Hexagonal MgY2SnO6 from first principles

MgY2SnO6 was modelled from MgSc2GeO6 (P-6m2; itself made from InGaO3 by substitution) by replacing Ge by Sn, then replacing Sc by Y.

How was it computed?
HSE06: hybrid DFT (VASP), gave the structure
r2SCAN: meta-GGA DFT (VASP), relaxed for itself
MACE-MPA-0: machine-learned potential, relaxed for itself

Computing times, on virtual CPUs of a shared Intel Xeon server
Method | k-points | One run
HSE06 (VASP) | 5×5×2 | 14 min on 16 CPUs
r2SCAN (VASP) | 10×10×3 | 4 min on 1 CPU
MS2 (VASP) | 10×10×3 | 4.9 min on 1 CPU
r2SCAN0 (VASP) | 5×5×2 | 11 min on 16 CPUs
MACE-MPA-0 | n/a | under 1 s on 1 CPU
One run is the wall time to compute the 10-atom cell from scratch, at fixed geometry with those k-points, plus any analysis of its bands, orbitals and charges, which differs between methods. Semilocal runs correct the energies, forces and stresses of HSE06 (VASP) and r2SCAN0 (VASP) for a coarse k-mesh, and a single run's time leaves them out.

The HSE06 k-mesh is coarse, which can put its gap about 0.05 eV off.

Where are the atoms?
The crystal is hexagonal (P-6m2). Its primitive cell in POSCAR format:
MgY2SnO6
1.0
3.6514 0 0
-1.8257 3.1622 0
0 0 11.5413
O Mg Y Sn
6 1 2 1
Direct
0.3333 0.6667 0.1675
0.6667 0.3333 0.6703
0.6667 0.3333 0.3297
0.3333 0.6667 0.8325
0 0 0
0 0 0.5
0.6667 0.3333 0.5
0 0 0.2813
0 0 0.7187
0.3333 0.6667 0

What is known of its stability?
At 0 K, MACE-MPA-0 finds no imaginary vibration in a supercell of 40 atoms.

What does the calculation predict?
Property | Method and value
Band gap (eV) | HSE06 gives 2.55, r2SCAN gives 1.46
Formation energy (eV/atom) | HSE06 gives −2.882, r2SCAN gives −3.039, MACE-MPA-0 gives −2.853
Volume per atom (Å³) | HSE06 gives 13.33, r2SCAN gives 13.40, MACE-MPA-0 gives 13.82
Bulk modulus (GPa) | MACE-MPA-0 gives 141
Harmonic-mean electron mass (m_e) | r2SCAN gives 0.657
Harmonic-mean hole mass (m_e) | r2SCAN gives 1.83

In HSE06 the gap is direct; the valence edge is mainly O p; the conduction edge is mainly O p and Sn s. r2SCAN0 typically makes a semiconductor's gap 0.7 eV too wide. The hybrid r2SCAN0 in the program VASP disagrees on the band gap, giving 3.45 eV.